CsRbH2Br3Cl (C2)

CsRbH2Br3Cl was built from CsRbH2Cl4 (I422) by replacing 75% of the Cl by Br in an ordered pattern.

How was it computed?
Structure relaxed by HSE06 in the program VASP. Also run on that structure: RPA@r2SCAN (VASP). Relaxed separately: r2SCAN (VASP).

Computing times, on virtual CPUs of a shared Intel Xeon server
Method | k-points | One run
HSE06 (VASP) | 2×2×2 | not given
r2SCAN (VASP) | 5×5×5 | not given
rSCAN (GPAW) | 5×5×5 | 4.1 min on 4 CPUs
SCAN+rVV10 (VASP) | 5×5×5 | not given
r2SCAN50 (VASP) | 3×3×3 | not given
RPA@r2SCAN (VASP) | n/a | not given
One run is the wall time to compute the 8-atom cell from scratch, at fixed geometry with those k-points, plus any analysis of its bands, orbitals and charges, which differs between methods. Semilocal runs correct the energies, forces and stresses of HSE06 (VASP) and r2SCAN50 (VASP) for a coarse k-mesh, and a single run's time leaves them out. The RPA's time for a cell covers about twenty starts of its program, on the primitive cell and several k-meshes, which count as one run.

The formation energy's elemental references include the Br2 molecule. The RPA's numerical error is about 5 meV per atom in a crystal with a clear gap and 15 in one without, or at times three times that, so it doesn't resolve smaller differences. The HSE06 k-mesh is coarse, which can put its gap about 0.1 eV off.

Where are the atoms?
data_CsRbH2Br3Cl
_symmetry_space_group_name_H-M 'C2'
_symmetry_Int_Tables_number 5
_cell_length_a 9.106
_cell_length_b 10.84
_cell_length_c 6.993
_cell_angle_alpha 90
_cell_angle_beta 129.61
_cell_angle_gamma 90
loop_
_atom_site_label
_atom_site_fract_x
_atom_site_fract_y
_atom_site_fract_z
H1 0 0.7712 0.5
H2 0 0.2476 0.5
Cl1 0 0.9003 0.5
Br1 0.1584 0.245 0.8148
Br2 0 0.5931 0.5
Rb1 0 0.5008 0
Cs1 0 0.997 0

What does the calculation predict?
Band gap (eV): HSE06 gives 5.41, r2SCAN gives 5.02
Formation energy (eV/atom): HSE06 gives −1.210, r2SCAN gives −1.316, RPA@r2SCAN gives −1.269
Volume per atom (Å³): HSE06 gives 33.24, r2SCAN gives 32.06
Bulk modulus (GPa): HSE06 gives 10, r2SCAN gives 12

In HSE06 the gap is direct; the valence edge is mainly Br p. r2SCAN50 typically makes a semiconductor's gap 2.2 eV too wide. The hybrid r2SCAN50 in the program VASP disagrees on the band gap, giving 8.00 eV.

What is known of its stability?
At 0 K, PBEsol in the program VASP finds no imaginary vibration at the zone centre. Its HSE06 energy of mixing from CsRbH2Cl4 and CsRbH2Br4 in the I422 structure is −4 meV/atom. In RPA@r2SCAN (VASP), at the HSE06 geometry, this crystal's energy of mixing from CsRbH2Cl4 and CsRbH2Br4 in the I422 structure is −3.4 meV/atom.